Computed properties of NaBiHfTiO6 (F-43m)

This crystal was modelled from NaLaHfTiO6 (F-43m) by replacing La by Bi.

VASP relaxed the cell in r2SCAN, with PBE PAW potentials (O, Na_pv, Ti_sv, Hf_pv, Bi_d), a 520 eV cutoff, Gaussian smearing of 0.02 eV. That geometry also served for the hybrid HSE06 (VASP). A copy was also relaxed with PBEsol (GPAW) and the machine-learned potential MACE-MPA-0.

Computing times, on virtual CPUs of a shared Intel Xeon server
Method | k-points | One run
r2SCAN (VASP) | 6×6×6 | not given
r2SCAN (GPAW) | 6×6×6 | 5.8 min on 8 CPUs
PBEsol (GPAW) | 6×6×6 | 2.1 min on 2 CPUs
rSCAN (GPAW) | 6×6×6 | 5.6 min on 8 CPUs
HSE06 (VASP) | 3×3×3 | not given
MACE-MPA-0 | n/a | under 1 s on 1 CPU
One run is the wall time to compute the 10-atom cell from scratch, at fixed geometry with those k-points, plus any analysis of its bands, orbitals and charges, which differs between methods.

A machine-learned potential finds that this structure, once disturbed, distorts and gains at least 119 meV per atom. Spin-orbit coupling is left out of the properties listed below, though the crystal holds Bi.

Property | Method and value
Band gap (eV) | r2SCAN gives 1.72, HSE06 gives 2.42, PBEsol gives 1.24
Formation energy (eV/atom) | r2SCAN gives −2.685, PBEsol gives −2.446, MACE-MPA-0 gives −2.585
Volume per atom (Å³) | r2SCAN gives 12.48, PBEsol gives 12.52, MACE-MPA-0 gives 12.83

In r2SCAN the gap is nearly direct; the valence edge is mainly O p; the conduction edge is mainly Bi p.

At 0 K, MACE-MPA-0 finds it unstable, with imaginary vibration at the zone centre (down to 241i cm⁻¹).

The crystal is cubic (F-43m). Its primitive cell in POSCAR format:
NaBiHfTiO6
1.0
0 3.9664 3.9664
3.9664 0 3.9664
3.9664 3.9664 0
O Na Ti Bi Hf
6 1 1 1 1
Direct
0.7437 0.2563 0.2563
0.2563 0.7437 0.7437
0.2563 0.7437 0.2563
0.7437 0.2563 0.7437
0.2563 0.2563 0.7437
0.7437 0.7437 0.2563
0.25 0.25 0.25
0.5 0.5 0.5
0.75 0.75 0.75
0 0 0

Hf has 6 O at 2.03 Å; Ti has 6 O at 1.93 Å.